Relaxed structures: CaTaGe

One point defect at a time was put into CaTaGe: Ta vacancy; C interstitial. The perfect cell has 24 atoms. Its lattice was held, and the atoms relaxed.

A neutral Ta vacancy in CaTaGe (P4/nmm), 24-atom cell, relaxed in r2SCAN:
{"group": "I-4m2", "cell": {"a": 8.113, "c": 15.998}, "sites": [["Ca", "8i", 0, 0.2464, 0.8284], ["Ca", "8i", 0, 0.2484, 0.3295], ["Ge", "8i", 0, 0.2507, 0.1161], ["Ge", "8i", 0, 0.2513, 0.6123], ["Ta", "2a", 0, 0, 0], ["Ta", "4f", 0, 0.5, 0.502], ["Ta", "8g", 0.2496, 0.2496, 0]]}

A neutral Ta vacancy in CaTaGe (P4/nmm), 24-atom cell, relaxed in PBEsol:
{"group": "I-4m2", "cell": {"a": 8.035, "c": 15.9}, "sites": [["Ca", "8i", 0, 0.246, 0.3277], ["Ca", "8i", 0, 0.2497, 0.8287], ["Ge", "8i", 0, 0.25, 0.1141], ["Ge", "8i", 0, 0.2508, 0.6158], ["Ta", "2b", 0, 0, 0.5], ["Ta", "4f", 0, 0.5, 0.002], ["Ta", "8g", 0.248, 0.248, 0]]}

A neutral C interstitial in CaTaGe (P4/nmm), 24-atom cell, relaxed in r2SCAN:
{"group": "I4mm", "cell": {"a": 8.113, "c": 15.998}, "sites": [["C", "2a", 0, 0, 0.5002], ["Ca", "2a", 0, 0, 0.1625], ["Ca", "2a", 0, 0, 0.6614], ["Ca", "4b", 0, 0.5, 0.1623], ["Ca", "8c", 0.2478, 0.2478, 0.8177], ["Ge", "2a", 0, 0, 0.3679], ["Ge", "2a", 0, 0, 0.8686], ["Ge", "4b", 0, 0.5, 0.3717], ["Ge", "8c", 0.247, 0.247, 0.108], ["Ta", "8d", 0, 0.2419, 0.9891], ["Ta", "8d", 0, 0.2594, 0.4906]]}

A neutral C interstitial in CaTaGe (P4/nmm), 24-atom cell, relaxed in PBEsol:
{"group": "I4mm", "cell": {"a": 8.035, "c": 15.9}, "sites": [["C", "2a", 0, 0, 0.5027], ["Ca", "2a", 0, 0, 0.1628], ["Ca", "2a", 0, 0, 0.6621], ["Ca", "4b", 0, 0.5, 0.1627], ["Ca", "8c", 0.2485, 0.2485, 0.8171], ["Ge", "2a", 0, 0, 0.3692], ["Ge", "2a", 0, 0, 0.8677], ["Ge", "4b", 0, 0.5, 0.3709], ["Ge", "8c", 0.2467, 0.2467, 0.1082], ["Ta", "8d", 0, 0.242, 0.9887], ["Ta", "8d", 0, 0.2603, 0.4906]]}
